Relaxed structures: In3AlN3P

In In3AlN3P, one N atom in 12 (next to 1 Al) was replaced by C or O. All runs used one cell of 32 atoms, in which the atoms and the lattice relaxed.

In3AlN3P (P3m1), relaxed in r2SCAN+D4:
{"group": "P3m1", "cell": {"a": 3.548, "c": 11.906}, "sites": [["Al", "1a", 0, 0, 0.7329], ["In", "1a", 0, 0, 0.2788], ["In", "1c", "2/3", "1/3", 0.5192], ["In", "1c", "2/3", "1/3", 0.9562], ["N", "1a", 0, 0, 0.5771], ["N", "1c", "2/3", "1/3", 0.3374], ["N", "1c", "2/3", "1/3", 0.7735], ["P", "1a", 0, 0, 0.0649]]}

In3AlN3P (P3m1), relaxed in HSE06:
{"group": "P3m1", "cell": {"a": 3.555, "c": 11.884}, "sites": [["Al", "1a", 0, 0, 0.7328], ["In", "1a", 0, 0, 0.2791], ["In", "1c", "2/3", "1/3", 0.5195], ["In", "1c", "2/3", "1/3", 0.9565], ["N", "1a", 0, 0, 0.5765], ["N", "1c", "2/3", "1/3", 0.3374], ["N", "1c", "2/3", "1/3", 0.7738], ["P", "1a", 0, 0, 0.0644]]}

In3AlN3P (P3m1), relaxed in HISS:
{"group": "P3m1", "cell": {"a": 3.54, "c": 11.761}, "sites": [["Al", "1a", 0, 0, 0.2671], ["In", "1a", 0, 0, 0.7217], ["In", "1c", "2/3", "1/3", 0.042], ["In", "1c", "2/3", "1/3", 0.4806], ["N", "1a", 0, 0, 0.4242], ["N", "1c", "2/3", "1/3", 0.2255], ["N", "1c", "2/3", "1/3", 0.663], ["P", "1a", 0, 0, 0.9359]]}

C substituting for N (next to 1 Al) in In3AlN3P (P3m1), 1 in 12, relaxed in r2SCAN:
{"group": "P3m1", "cell": {"a": 7.103, "c": 12.047}, "sites": [["Al", "1a", 0, 0, 0.269], ["Al", "3d", 0.5019, 0.0039, 0.2692], ["C", "1a", 0, 0, 0.4275], ["In", "1a", 0, 0, 0.7145], ["In", "1b", "1/3", "2/3", 0.0484], ["In", "1b", "1/3", "2/3", 0.4778], ["In", "3d", 0.0007, 0.5003, 0.7194], ["In", "3d", 0.33, 0.165, 0.4815], ["In", "3d", 0.334, 0.167, 0.0447], ["N", "1b", "1/3", "2/3", 0.2272], ["N", "1b", "1/3", "2/3", 0.6608], ["N", "3d", 0.3368, 0.1684, 0.6654], ["N", "3d", 0.3379, 0.1689, 0.2232], ["N", "3d", 0.501, 0.0021, 0.4229], ["P", "1a", 0, 0, 0.9329], ["P", "3d", 0.0029, 0.5014, 0.9343]]}

C substituting for N (next to 1 Al) in In3AlN3P (P3m1), 1 in 12, relaxed in PBEsol:
{"group": "P3m1", "cell": {"a": 7.07, "c": 12.047}, "sites": [["Al", "1a", 0, 0, 0.2684], ["Al", "3d", 0.5018, 0.0035, 0.2688], ["C", "1a", 0, 0, 0.4275], ["In", "1a", 0, 0, 0.7145], ["In", "1b", "1/3", "2/3", 0.0493], ["In", "1b", "1/3", "2/3", 0.4783], ["In", "3d", 0.0008, 0.5004, 0.7194], ["In", "3d", 0.3299, 0.165, 0.4818], ["In", "3d", 0.3341, 0.167, 0.0453], ["N", "1b", "1/3", "2/3", 0.2275], ["N", "1b", "1/3", "2/3", 0.6608], ["N", "3d", 0.3367, 0.1684, 0.6653], ["N", "3d", 0.3374, 0.1687, 0.2233], ["N", "3d", 0.501, 0.0021, 0.4232], ["P", "1a", 0, 0, 0.9321], ["P", "3d", 0.0033, 0.5017, 0.9336]]}

C substituting for N (next to 1 Al) in In3AlN3P (P3m1), 1 in 12, relaxed in r2SCAN+D4:
{"group": "P3m1", "cell": {"a": 7.08, "c": 12.016}, "sites": [["Al", "1a", 0, 0, 0.2689], ["Al", "3d", 0.5019, 0.0038, 0.2692], ["C", "1a", 0, 0, 0.4275], ["In", "1a", 0, 0, 0.7145], ["In", "1b", "1/3", "2/3", 0.0485], ["In", "1b", "1/3", "2/3", 0.4779], ["In", "3d", 0.0008, 0.5004, 0.7196], ["In", "3d", 0.3301, 0.1651, 0.4816], ["In", "3d", 0.3339, 0.1669, 0.0447], ["N", "1b", "1/3", "2/3", 0.2273], ["N", "1b", "1/3", "2/3", 0.6608], ["N", "3d", 0.3368, 0.1684, 0.6654], ["N", "3d", 0.3377, 0.1689, 0.2233], ["N", "3d", 0.501, 0.0021, 0.423], ["P", "1a", 0, 0, 0.9325], ["P", "3d", 0.0029, 0.5014, 0.934]]}

C substituting for N (next to 1 Al) in In3AlN3P (P3m1), 1 in 12, relaxed in HSE06:
{"group": "P3m1", "cell": {"a": 7.089, "c": 12.01}, "sites": [["Al", "1a", 0, 0, 0.2693], ["Al", "3d", 0.502, 0.004, 0.2694], ["C", "1a", 0, 0, 0.4281], ["In", "1a", 0, 0, 0.7137], ["In", "1b", "1/3", "2/3", 0.0486], ["In", "1b", "1/3", "2/3", 0.4777], ["In", "3d", 0.0006, 0.5003, 0.719], ["In", "3d", 0.3299, 0.165, 0.4813], ["In", "3d", 0.334, 0.167, 0.0447], ["N", "1b", "1/3", "2/3", 0.2269], ["N", "1b", "1/3", "2/3", 0.6609], ["N", "3d", 0.3368, 0.1684, 0.6655], ["N", "3d", 0.338, 0.169, 0.2229], ["N", "3d", 0.501, 0.0019, 0.4235], ["P", "1a", 0, 0, 0.9329], ["P", "3d", 0.003, 0.5015, 0.9343]]}

C substituting for N (next to 1 Al) in In3AlN3P (P3m1), 1 in 12, relaxed in HISS:
{"group": "P3m1", "cell": {"a": 7.05, "c": 11.916}, "sites": [["Al", "1a", 0, 0, 0.2697], ["Al", "3d", 0.502, 0.004, 0.2697], ["C", "1a", 0, 0, 0.4287], ["In", "1a", 0, 0, 0.7137], ["In", "1b", "1/3", "2/3", 0.0478], ["In", "1b", "1/3", "2/3", 0.478], ["In", "3d", 0.0006, 0.5003, 0.7189], ["In", "3d", 0.3299, 0.1649, 0.4815], ["In", "3d", 0.3339, 0.167, 0.044], ["N", "1b", "1/3", "2/3", 0.2261], ["N", "1b", "1/3", "2/3", 0.6613], ["N", "3d", 0.3368, 0.1684, 0.6658], ["N", "3d", 0.3382, 0.1691, 0.2221], ["N", "3d", 0.5009, 0.0018, 0.4241], ["P", "1a", 0, 0, 0.9329], ["P", "3d", 0.0029, 0.5015, 0.9343]]}

O substituting for N (next to 1 Al) in In3AlN3P (P3m1), 1 in 12, relaxed in r2SCAN:
{"group": "P3m1", "cell": {"a": 7.152, "c": 11.899}, "sites": [["Al", "1a", 0, 0, 0.2627], ["Al", "3d", 0.0037, 0.5018, 0.2657], ["In", "1a", 0, 0, 0.7221], ["In", "1b", "1/3", "2/3", 0.0416], ["In", "1b", "1/3", "2/3", 0.483], ["In", "3d", 0.0002, 0.5001, 0.7228], ["In", "3d", 0.3323, 0.1662, 0.0433], ["In", "3d", 0.3424, 0.1712, 0.4809], ["N", "1b", "1/3", "2/3", 0.2266], ["N", "1b", "1/3", "2/3", 0.6642], ["N", "3d", 0.002, 0.501, 0.4223], ["N", "3d", 0.329, 0.1645, 0.229], ["N", "3d", 0.3323, 0.1661, 0.6613], ["O", "1a", 0, 0, 0.4168], ["P", "1a", 0, 0, 0.9359], ["P", "3d", 0.5007, 0.0013, 0.9371]]}

O substituting for N (next to 1 Al) in In3AlN3P (P3m1), 1 in 12, relaxed in PBEsol:
{"group": "P3m1", "cell": {"a": 7.107, "c": 11.936}, "sites": [["Al", "1a", 0, 0, 0.2622], ["Al", "3d", 0.0028, 0.5014, 0.2653], ["In", "1a", 0, 0, 0.7218], ["In", "1b", "1/3", "2/3", 0.0434], ["In", "1b", "1/3", "2/3", 0.4832], ["In", "3d", 0.0001, 0.5001, 0.7222], ["In", "3d", 0.3328, 0.1664, 0.0448], ["In", "3d", 0.342, 0.171, 0.4816], ["N", "1b", "1/3", "2/3", 0.2266], ["N", "1b", "1/3", "2/3", 0.6639], ["N", "3d", 0.002, 0.501, 0.4221], ["N", "3d", 0.3299, 0.1649, 0.2289], ["N", "3d", 0.3324, 0.1662, 0.6614], ["O", "1a", 0, 0, 0.4166], ["P", "1a", 0, 0, 0.9354], ["P", "3d", 0.5005, 0.0011, 0.936]]}

O substituting for N (next to 1 Al) in In3AlN3P (P3m1), 1 in 12, relaxed in r2SCAN+D4:
{"group": "P3m1", "cell": {"a": 7.127, "c": 11.874}, "sites": [["Al", "1a", 0, 0, 0.2626], ["Al", "3d", 0.0035, 0.5018, 0.2656], ["In", "1a", 0, 0, 0.7223], ["In", "1b", "1/3", "2/3", 0.0419], ["In", "1b", "1/3", "2/3", 0.4831], ["In", "3d", 0.0001, 0.5001, 0.7228], ["In", "3d", 0.3325, 0.1662, 0.0435], ["In", "3d", 0.3422, 0.1711, 0.481], ["N", "1b", "1/3", "2/3", 0.2266], ["N", "1b", "1/3", "2/3", 0.6642], ["N", "3d", 0.002, 0.501, 0.4222], ["N", "3d", 0.3292, 0.1646, 0.2291], ["N", "3d", 0.3322, 0.1661, 0.6613], ["O", "1a", 0, 0, 0.4168], ["P", "1a", 0, 0, 0.9358], ["P", "3d", 0.5007, 0.0013, 0.9367]]}

O substituting for N (next to 1 Al) in In3AlN3P (P3m1), 1 in 12, relaxed in HSE06:
{"group": "P3m1", "cell": {"a": 7.155, "c": 11.82}, "sites": [["Al", "1a", 0, 0, 0.2627], ["Al", "3d", 0.0039, 0.502, 0.2654], ["In", "1a", 0, 0, 0.722], ["In", "1b", "1/3", "2/3", 0.0408], ["In", "1b", "1/3", "2/3", 0.4826], ["In", "3d", 0.0003, 0.5001, 0.7229], ["In", "3d", 0.3321, 0.1661, 0.0428], ["In", "3d", 0.3432, 0.1716, 0.4804], ["N", "1b", "1/3", "2/3", 0.2264], ["N", "1b", "1/3", "2/3", 0.6643], ["N", "3d", 0.002, 0.501, 0.423], ["N", "3d", 0.3288, 0.1644, 0.229], ["N", "3d", 0.3323, 0.1661, 0.6612], ["O", "1a", 0, 0, 0.418], ["P", "1a", 0, 0, 0.9362], ["P", "3d", 0.5008, 0.0016, 0.9376]]}

O substituting for N (next to 1 Al) in In3AlN3P (P3m1), 1 in 12, relaxed in HISS:
{"group": "P3m1", "cell": {"a": 7.113, "c": 11.744}, "sites": [["Al", "1a", 0, 0, 0.2627], ["Al", "3d", 0.0038, 0.5019, 0.2658], ["In", "1a", 0, 0, 0.7221], ["In", "1b", "1/3", "2/3", 0.0405], ["In", "1b", "1/3", "2/3", 0.4828], ["In", "3d", 0.0003, 0.5002, 0.723], ["In", "3d", 0.3323, 0.1661, 0.0421], ["In", "3d", 0.3431, 0.1715, 0.4807], ["N", "1b", "1/3", "2/3", 0.226], ["N", "1b", "1/3", "2/3", 0.6643], ["N", "3d", 0.0018, 0.5009, 0.4236], ["N", "3d", 0.3288, 0.1644, 0.2283], ["N", "3d", 0.3323, 0.1662, 0.6613], ["O", "1a", 0, 0, 0.4184], ["P", "1a", 0, 0, 0.9363], ["P", "3d", 0.5007, 0.0013, 0.9376]]}
